Relaxed structures: TaNbN2

In TaNbN2, every N atom was replaced by C or P. Each began in the structure of TaNbN2, and the atoms and the lattice relaxed within its symmetry.

TaNbP2 (P-6m2), unstable to distortion according to a learned potential, relaxed in PBE (VASP):
{"group": "P-6m2", "cell": {"a": 3.398, "c": 6.479}, "sites": [["Nb", "1a", 0, 0, 0], ["P", "2i", "2/3", "1/3", 0.2509], ["Ta", "1d", "1/3", "2/3", 0.5]]}

TaNbC2 (P-6m2), held on the lattice of TaNbN2, relaxed in PBE (VASP):
{"group": "P-6m2", "cell": {"a": 2.977, "c": 5.597}, "sites": [["C", "2i", "2/3", "1/3", 0.2502], ["Nb", "1a", 0, 0, 0], ["Ta", "1d", "1/3", "2/3", 0.5]]}
